Relaxed structures: C5H16N2O10P2

Hydrostatic pressure was applied to C5H16N2O10P2. The atoms and the lattice relaxed at each pressure.

C5H16N2O10P2 (P-1), relaxed in rVV10 (our DFT code):
{"group": "P-1", "cell": {"a": 6.829, "b": 9.534, "c": 10.514, "alpha": 114.61, "beta": 94.9, "gamma": 98.31}, "sites": [["C", "2i", 0.284, 0.0807, 0.5984], ["C", "2i", 0.3285, 0.1039, 0.4807], ["C", "2i", 0.3624, 0.2239, 0.7161], ["C", "2i", 0.4313, 0.6141, 0.754], ["C", "2i", 0.4437, 0.5099, 0.2503], ["H", "2i", 0.0032, 0.3647, 0.5437], ["H", "2i", 0.0072, 0.7624, 0.8498], ["H", "2i", 0.054, 0.2866, 0.3876], ["H", "2i", 0.0639, 0.0345, 0.1939], ["H", "2i", 0.0678, 0.6558, 0.2264], ["H", "2i", 0.0776, 0.817, 0.188], ["H", "2i", 0.1382, 0.093, 0.8893], ["H", "2i", 0.2062, 0.6686, 0.1047], ["H", "2i", 0.2068, 0.9734, 0.5991], ["H", "2i", 0.2438, 0.6344, 0.6028], ["H", "2i", 0.3025, 0.0246, 0.3691], ["H", "2i", 0.3105, 0.4961, 0.2987], ["H", "2i", 0.3691, 0.2595, 0.829], ["H", "2i", 0.3952, 0.4939, 0.1421], ["H", "2i", 0.4512, 0.007, 0.8806], ["H", "2i", 0.4858, 0.3134, 0.4695], ["N", "2i", 0.4265, 0.2536, 0.526], ["N", "2i", 0.4477, 0.3272, 0.6698], ["O", "2i", 0.0218, 0.0624, 0.8126], ["O", "2i", 0.0449, 0.4656, 0.7313], ["O", "2i", 0.0561, 0.7036, 0.5571], ["O", "2i", 0.1449, 0.7635, 0.8943], ["O", "2i", 0.1577, 0.7337, 0.2004], ["O", "2i", 0.2001, 0.2142, 0.2212], ["O", "2i", 0.2789, 0.5716, 0.9734], ["O", "2i", 0.3611, 0.1415, 0.9922], ["O", "2i", 0.3678, 0.589, 0.6101], ["O", "2i", 0.4874, 0.0729, 0.1958], ["P", "2i", 0.2096, 0.5962, 0.8439], ["P", "2i", 0.3899, 0.1911, 0.1516]]}

C5H16N2O10P2 (P-1), at 0.5 GPa, relaxed in rVV10 (our DFT code):
{"group": "P-1", "cell": {"a": 6.803, "b": 9.453, "c": 10.45, "alpha": 114.46, "beta": 95.08, "gamma": 98.3}, "sites": [["C", "2i", 0.2792, 0.0765, 0.5968], ["C", "2i", 0.3268, 0.0986, 0.4784], ["C", "2i", 0.3579, 0.221, 0.7147], ["C", "2i", 0.4299, 0.6128, 0.7522], ["C", "2i", 0.4444, 0.5121, 0.2524], ["H", "2i", 0.0049, 0.3635, 0.5432], ["H", "2i", 0.0074, 0.7635, 0.8513], ["H", "2i", 0.0573, 0.2873, 0.3866], ["H", "2i", 0.0638, 0.0348, 0.1935], ["H", "2i", 0.0717, 0.6564, 0.228], ["H", "2i", 0.0795, 0.8171, 0.1867], ["H", "2i", 0.1395, 0.0942, 0.8899], ["H", "2i", 0.2002, 0.969, 0.5978], ["H", "2i", 0.2085, 0.6673, 0.1044], ["H", "2i", 0.2407, 0.6348, 0.6014], ["H", "2i", 0.3018, 0.0178, 0.3665], ["H", "2i", 0.3117, 0.4985, 0.3019], ["H", "2i", 0.363, 0.2581, 0.8282], ["H", "2i", 0.3941, 0.4957, 0.1435], ["H", "2i", 0.4518, 0.0091, 0.8804], ["H", "2i", 0.488, 0.309, 0.4669], ["N", "2i", 0.4266, 0.249, 0.5234], ["N", "2i", 0.4463, 0.3239, 0.6678], ["O", "2i", 0.0216, 0.0634, 0.8133], ["O", "2i", 0.0414, 0.4652, 0.7296], ["O", "2i", 0.0536, 0.7052, 0.5584], ["O", "2i", 0.1457, 0.764, 0.8961], ["O", "2i", 0.1615, 0.7341, 0.2006], ["O", "2i", 0.1994, 0.2142, 0.2207], ["O", "2i", 0.2788, 0.567, 0.9718], ["O", "2i", 0.3624, 0.1425, 0.9921], ["O", "2i", 0.3651, 0.5883, 0.6078], ["O", "2i", 0.4872, 0.0718, 0.1966], ["P", "2i", 0.2086, 0.5946, 0.843], ["P", "2i", 0.3908, 0.1916, 0.1522]]}

C5H16N2O10P2 (P-1), at 0.5 GPa, relaxed in optPBE-vdW (VASP):
{"group": "P-1", "cell": {"a": 6.815, "b": 9.514, "c": 10.541, "alpha": 114.73, "beta": 95.0, "gamma": 98.37}, "sites": [["C", "2i", 0.2802, 0.0797, 0.5977], ["C", "2i", 0.3275, 0.1014, 0.4801], ["C", "2i", 0.3585, 0.224, 0.715], ["C", "2i", 0.4293, 0.614, 0.7532], ["C", "2i", 0.4444, 0.51, 0.2519], ["H", "2i", 0.003, 0.363, 0.5444], ["H", "2i", 0.0059, 0.7623, 0.8497], ["H", "2i", 0.0562, 0.2869, 0.389], ["H", "2i", 0.0646, 0.0331, 0.1912], ["H", "2i", 0.0701, 0.6563, 0.2259], ["H", "2i", 0.0774, 0.8164, 0.1853], ["H", "2i", 0.1394, 0.095, 0.8918], ["H", "2i", 0.202, 0.9723, 0.5982], ["H", "2i", 0.207, 0.6673, 0.1028], ["H", "2i", 0.2418, 0.6353, 0.6025], ["H", "2i", 0.3026, 0.0209, 0.3689], ["H", "2i", 0.3127, 0.4963, 0.3017], ["H", "2i", 0.3634, 0.2613, 0.8277], ["H", "2i", 0.3937, 0.4932, 0.144], ["H", "2i", 0.451, 0.0087, 0.8814], ["H", "2i", 0.4872, 0.3106, 0.4692], ["N", "2i", 0.4271, 0.2512, 0.5253], ["N", "2i", 0.4464, 0.3264, 0.6686], ["O", "2i", 0.0214, 0.0645, 0.8162], ["O", "2i", 0.0433, 0.4647, 0.7308], ["O", "2i", 0.0548, 0.7052, 0.5568], ["O", "2i", 0.1441, 0.7626, 0.8934], ["O", "2i", 0.1586, 0.7332, 0.1982], ["O", "2i", 0.202, 0.2137, 0.2204], ["O", "2i", 0.2781, 0.5703, 0.9711], ["O", "2i", 0.3634, 0.1427, 0.9936], ["O", "2i", 0.3651, 0.5888, 0.6094], ["O", "2i", 0.489, 0.0725, 0.1951], ["P", "2i", 0.2084, 0.5954, 0.8428], ["P", "2i", 0.3919, 0.191, 0.1521]]}

C5H16N2O10P2 (P-1), at 0.5 GPa, relaxed in r2SCAN+D3(BJ) (VASP):
{"group": "P-1", "cell": {"a": 6.695, "b": 9.334, "c": 10.343, "alpha": 114.77, "beta": 95.32, "gamma": 97.83}, "sites": [["C", "2i", 0.2778, 0.0765, 0.5964], ["C", "2i", 0.3257, 0.0982, 0.4772], ["C", "2i", 0.3581, 0.2222, 0.7155], ["C", "2i", 0.4304, 0.615, 0.7527], ["C", "2i", 0.442, 0.511, 0.252], ["H", "2i", 0.005, 0.7669, 0.8505], ["H", "2i", 0.008, 0.3668, 0.545], ["H", "2i", 0.0616, 0.2899, 0.3871], ["H", "2i", 0.065, 0.0358, 0.1944], ["H", "2i", 0.0681, 0.6539, 0.2276], ["H", "2i", 0.0749, 0.8175, 0.1875], ["H", "2i", 0.141, 0.0934, 0.8908], ["H", "2i", 0.1987, 0.9683, 0.597], ["H", "2i", 0.2067, 0.6659, 0.1039], ["H", "2i", 0.2368, 0.635, 0.5997], ["H", "2i", 0.3004, 0.0166, 0.3645], ["H", "2i", 0.3091, 0.4986, 0.3028], ["H", "2i", 0.3641, 0.2606, 0.83], ["H", "2i", 0.3902, 0.4938, 0.1425], ["H", "2i", 0.4489, 0.0129, 0.8822], ["H", "2i", 0.4895, 0.3095, 0.467], ["N", "2i", 0.4269, 0.2492, 0.5232], ["N", "2i", 0.4471, 0.3248, 0.6682], ["O", "2i", 0.0213, 0.0631, 0.8145], ["O", "2i", 0.044, 0.4673, 0.7296], ["O", "2i", 0.0496, 0.7012, 0.5576], ["O", "2i", 0.1444, 0.7658, 0.8951], ["O", "2i", 0.1559, 0.7312, 0.1995], ["O", "2i", 0.2002, 0.2136, 0.2211], ["O", "2i", 0.2804, 0.5706, 0.9717], ["O", "2i", 0.3613, 0.1417, 0.993], ["O", "2i", 0.3644, 0.5899, 0.6075], ["O", "2i", 0.4895, 0.0702, 0.195], ["P", "2i", 0.2097, 0.5978, 0.8433], ["P", "2i", 0.3918, 0.1899, 0.1529]]}

C5H16N2O10P2 (P-1), at 1 GPa, relaxed in rVV10 (our DFT code):
{"group": "P-1", "cell": {"a": 6.766, "b": 9.398, "c": 10.415, "alpha": 114.49, "beta": 95.25, "gamma": 98.19}, "sites": [["C", "2i", 0.277, 0.0741, 0.5966], ["C", "2i", 0.3258, 0.0953, 0.4776], ["C", "2i", 0.3556, 0.2199, 0.7148], ["C", "2i", 0.4295, 0.6121, 0.7514], ["C", "2i", 0.4437, 0.5131, 0.2533], ["H", "2i", 0.0074, 0.3629, 0.5426], ["H", "2i", 0.0089, 0.7653, 0.8533], ["H", "2i", 0.061, 0.2875, 0.3857], ["H", "2i", 0.0644, 0.0352, 0.1936], ["H", "2i", 0.0742, 0.6562, 0.2282], ["H", "2i", 0.0803, 0.8173, 0.1864], ["H", "2i", 0.1399, 0.095, 0.8909], ["H", "2i", 0.1973, 0.9661, 0.5976], ["H", "2i", 0.2104, 0.6663, 0.1043], ["H", "2i", 0.2382, 0.635, 0.6006], ["H", "2i", 0.3016, 0.0134, 0.3656], ["H", "2i", 0.3109, 0.4992, 0.3032], ["H", "2i", 0.3602, 0.2581, 0.8287], ["H", "2i", 0.3924, 0.4957, 0.1438], ["H", "2i", 0.4517, 0.0106, 0.8803], ["H", "2i", 0.4897, 0.3065, 0.4663], ["N", "2i", 0.4269, 0.2461, 0.5225], ["N", "2i", 0.4451, 0.3225, 0.6673], ["O", "2i", 0.0213, 0.0639, 0.8138], ["O", "2i", 0.0394, 0.4653, 0.7286], ["O", "2i", 0.0506, 0.7065, 0.5596], ["O", "2i", 0.1477, 0.7655, 0.8987], ["O", "2i", 0.164, 0.7341, 0.2006], ["O", "2i", 0.1982, 0.2147, 0.221], ["O", "2i", 0.2792, 0.5641, 0.9711], ["O", "2i", 0.3622, 0.1426, 0.9921], ["O", "2i", 0.3633, 0.5877, 0.6067], ["O", "2i", 0.4875, 0.0708, 0.1972], ["P", "2i", 0.2086, 0.5943, 0.8432], ["P", "2i", 0.3909, 0.1913, 0.1529]]}

C5H16N2O10P2 (P-1), at 1 GPa, relaxed in LDA (CP2K):
{"group": "P-1", "cell": {"a": 6.593, "b": 9.16, "c": 10.145, "alpha": 114.54, "beta": 95.97, "gamma": 97.82}, "sites": [["C", "2i", 0.2685, 0.0724, 0.5905], ["C", "2i", 0.3321, 0.0905, 0.4715], ["C", "2i", 0.3432, 0.2221, 0.7106], ["C", "2i", 0.4274, 0.6159, 0.7485], ["C", "2i", 0.4449, 0.5112, 0.2545], ["H", "2i", 0.0023, 0.2283, 0.1471], ["H", "2i", 0.0143, 0.3714, 0.5517], ["H", "2i", 0.0717, 0.2917, 0.3863], ["H", "2i", 0.0729, 0.0396, 0.199], ["H", "2i", 0.0761, 0.652, 0.2317], ["H", "2i", 0.0774, 0.823, 0.1894], ["H", "2i", 0.1419, 0.0962, 0.891], ["H", "2i", 0.1812, 0.9626, 0.5907], ["H", "2i", 0.2148, 0.6625, 0.1027], ["H", "2i", 0.2162, 0.6409, 0.5958], ["H", "2i", 0.3049, 0.4966, 0.3019], ["H", "2i", 0.317, 0.0025, 0.3574], ["H", "2i", 0.339, 0.2655, 0.8275], ["H", "2i", 0.3941, 0.4933, 0.1406], ["H", "2i", 0.4467, 0.0267, 0.89], ["H", "2i", 0.4895, 0.6935, 0.5394], ["N", "2i", 0.4362, 0.2435, 0.5179], ["N", "2i", 0.4433, 0.3234, 0.6635], ["O", "2i", 0.0177, 0.063, 0.8099], ["O", "2i", 0.0359, 0.4682, 0.7245], ["O", "2i", 0.0427, 0.7003, 0.5569], ["O", "2i", 0.1447, 0.7703, 0.9], ["O", "2i", 0.1664, 0.7319, 0.2025], ["O", "2i", 0.1949, 0.2107, 0.2197], ["O", "2i", 0.2826, 0.565, 0.9706], ["O", "2i", 0.3557, 0.5951, 0.6044], ["O", "2i", 0.3575, 0.1433, 0.9889], ["O", "2i", 0.4869, 0.062, 0.1915], ["P", "2i", 0.2086, 0.5991, 0.8428], ["P", "2i", 0.3927, 0.1872, 0.1526]]}

C5H16N2O10P2 (P-1), at 2 GPa, relaxed in rVV10 (our DFT code):
{"group": "P-1", "cell": {"a": 6.716, "b": 9.304, "c": 10.321, "alpha": 114.37, "beta": 95.67, "gamma": 98.09}, "sites": [["C", "2i", 0.2723, 0.07, 0.595], ["C", "2i", 0.3255, 0.0898, 0.4754], ["C", "2i", 0.3506, 0.2176, 0.7138], ["C", "2i", 0.4278, 0.6114, 0.7496], ["C", "2i", 0.4439, 0.5143, 0.2542], ["H", "2i", 0.0094, 0.7683, 0.856], ["H", "2i", 0.0103, 0.3625, 0.5437], ["H", "2i", 0.0654, 0.2883, 0.3858], ["H", "2i", 0.066, 0.0364, 0.1952], ["H", "2i", 0.0794, 0.6559, 0.2305], ["H", "2i", 0.0826, 0.8177, 0.1866], ["H", "2i", 0.1398, 0.0954, 0.8913], ["H", "2i", 0.1907, 0.9614, 0.5959], ["H", "2i", 0.2137, 0.6649, 0.105], ["H", "2i", 0.2328, 0.635, 0.5984], ["H", "2i", 0.3035, 0.0062, 0.363], ["H", "2i", 0.3108, 0.5008, 0.3048], ["H", "2i", 0.3533, 0.2577, 0.8287], ["H", "2i", 0.391, 0.4962, 0.1436], ["H", "2i", 0.4508, 0.0133, 0.8798], ["H", "2i", 0.4935, 0.3027, 0.4646], ["N", "2i", 0.4284, 0.2417, 0.5206], ["N", "2i", 0.4441, 0.32, 0.6662], ["O", "2i", 0.02, 0.064, 0.813], ["O", "2i", 0.0341, 0.467, 0.7275], ["O", "2i", 0.047, 0.7083, 0.5597], ["O", "2i", 0.1491, 0.7675, 0.9024], ["O", "2i", 0.1688, 0.7342, 0.202], ["O", "2i", 0.198, 0.2149, 0.2214], ["O", "2i", 0.2795, 0.5595, 0.9701], ["O", "2i", 0.359, 0.5865, 0.6037], ["O", "2i", 0.3633, 0.144, 0.992], ["O", "2i", 0.4888, 0.0693, 0.1988], ["P", "2i", 0.2079, 0.5938, 0.8431], ["P", "2i", 0.392, 0.1912, 0.1539]]}
